Relaxed structures: SO2

Hydrostatic pressure was applied to SO2. The atoms and the lattice relaxed at each pressure.

SO2 (Aea2), at 0.5 GPa, relaxed in HSE06+D3 (VASP):
{"group": "Aea2", "cell": {"a": 5.997, "b": 5.855, "c": 6.11}, "sites": [["O", "8b", 0.1378, 0.1515, 0.1193], ["S", "4a", 0, 0, 0.9974]]}

SO2 (Aea2), at 0.5 GPa, relaxed in rev-vdW-DF2 (VASP):
{"group": "Aea2", "cell": {"a": 5.864, "b": 5.714, "c": 5.928}, "sites": [["O", "8b", 0.1434, 0.1574, 0.122], ["S", "4a", 0, 0, 0.9919]]}

SO2 (Aea2), at 0.5 GPa, relaxed in r2SCAN+D3(BJ) (VASP):
{"group": "Aea2", "cell": {"a": 5.797, "b": 5.713, "c": 5.893}, "sites": [["O", "8b", 0.1446, 0.1552, 0.1217], ["S", "4a", 0, 0, 0.9926]]}

SO2 (Aea2), at 0.5 GPa, relaxed in LDA (SIESTA):
{"group": "Aea2", "cell": {"a": 5.511, "b": 5.409, "c": 5.495}, "sites": [["O", "8b", 0.1531, 0.1678, 0.1269], ["S", "4a", 0, 0, 0.9821]]}

SO2 (Aea2), at 1 GPa, relaxed in HSE06+D3 (VASP):
{"group": "Aea2", "cell": {"a": 5.918, "b": 5.782, "c": 5.996}, "sites": [["O", "8b", 0.1395, 0.1532, 0.1202], ["S", "4a", 0, 0, 0.9956]]}

SO2 (Aea2), at 1 GPa, relaxed in rev-vdW-DF2 (VASP):
{"group": "Aea2", "cell": {"a": 5.809, "b": 5.658, "c": 5.846}, "sites": [["O", "8b", 0.1443, 0.159, 0.1228], ["S", "4a", 0, 0, 0.9904]]}

SO2 (Aea2), at 1 GPa, relaxed in r2SCAN+D3(BJ) (VASP):
{"group": "Aea2", "cell": {"a": 5.746, "b": 5.664, "c": 5.82}, "sites": [["O", "8b", 0.1456, 0.1567, 0.1223], ["S", "4a", 0, 0, 0.9913]]}

SO2 (Aea2), at 1 GPa, relaxed in LDA (SIESTA):
{"group": "Aea2", "cell": {"a": 5.485, "b": 5.384, "c": 5.462}, "sites": [["O", "8b", 0.1535, 0.1686, 0.1273], ["S", "4a", 0, 0, 0.9813]]}

SO2 (Aea2), at 2 GPa, relaxed in rev-vdW-DF2 (VASP):
{"group": "Aea2", "cell": {"a": 5.716, "b": 5.575, "c": 5.725}, "sites": [["O", "8b", 0.1463, 0.1612, 0.1239], ["S", "4a", 0, 0, 0.9881]]}

SO2 (Aea2), at 2 GPa, relaxed in r2SCAN+D3(BJ) (VASP):
{"group": "Aea2", "cell": {"a": 5.665, "b": 5.585, "c": 5.708}, "sites": [["O", "8b", 0.1471, 0.1589, 0.1234], ["S", "4a", 0, 0, 0.9892]]}

SO2 (Aea2), at 2 GPa, relaxed in LDA (SIESTA):
{"group": "Aea2", "cell": {"a": 5.437, "b": 5.339, "c": 5.406}, "sites": [["O", "8b", 0.1547, 0.1696, 0.128], ["S", "4a", 0, 0, 0.98]]}
